BaMgIn2Ge (Imm2)

The starting structure is a calculated one from the Alexandria database (agm005003033).

Our DFT code relaxed the cell in PBEsol, with our DFT code's soft PAW datasets, plane waves to 420 eV, Gaussian smearing of 0.1 eV. A copy was also relaxed with the hybrid HSE06 (our DFT code).

Computing times, on virtual CPUs of a shared AMD EPYC server
Method | k-points | One run
PBEsol (our DFT code) | 8×8×8 | 54 s on 1 CPU
r2SCAN (our DFT code) | 8×8×8 | 95 s on 1 CPU
HSE12s (our DFT code) | 7×7×7 | 88 s on 6 CPUs
HSE06 (our DFT code) | 7×7×7 | 92 s on 6 CPUs
One run is the wall time to compute the 5-atom cell from scratch, at fixed geometry with those k-points, plus any analysis of its bands, orbitals and charges, which differs between methods.

The plasma energy is the unscreened one, from the bands' slopes on the Fermi surface, which was sampled on a fine grid of its own, and not on the k-mesh. It is not the plasmon's energy, which is shifted by transitions between bands. Among metals that have been measured, Drude fits to optical data mostly come within 10% of such values for simple and noble metals. They are up to about 40% lower for transition metals and their compounds, and lower still for strongly correlated ones. The mean over directions is a root mean square. The resistivity is only the part that phonons cause in a perfect, ordered crystal, by the Boltzmann equation with harmonic phonons and no thermal expansion. In tests, half of 74 compounds measured 1.1 to 2 times r2SCAN's value, or 1.2 to 2.1 times PBEsol's, in part from their defects. A quarter measured more, carbides often several times as much, and a few about a third less than was computed. The mean over directions is the inverse of the mean conductivity, and is near a polycrystal's value. HSE06 tends to make a metal's bands too wide and its moments too large, so a GGA is often nearer to measurement.

Orthorhombic, Imm2 (No. 44), with a = 4.726 Å, b = 4.739 Å, c = 11.927 Å
Mg 2b (1/2, 0, 0.2384)
Ge 2a (0, 0, 0.6093)
In 2a (0, 0, 0.3822), 2b (0, 1/2, 0.2435)
Ba 2a (0, 0, 0.0002)

At 0 K, PBEsol finds no imaginary vibration in a supercell of 135 atoms, though HSE06 finds it unstable against strain.

Method | Formation energy (eV/atom) | Volume per atom (Å³) | Resistivity from phonons at 300 K (mean over directions), in μΩ cm | Drude plasma energy (mean over directions), in eV
PBEsol | −0.411 | 26.71 | 82.8 | 2.90
HSE06 | −0.427 | 27.56 | n/a | n/a

It has no band gap in PBEsol. It has none in HSE12s or HSE06 either. r2SCAN-L in the program VASP has no result, as it failed a test of convergence.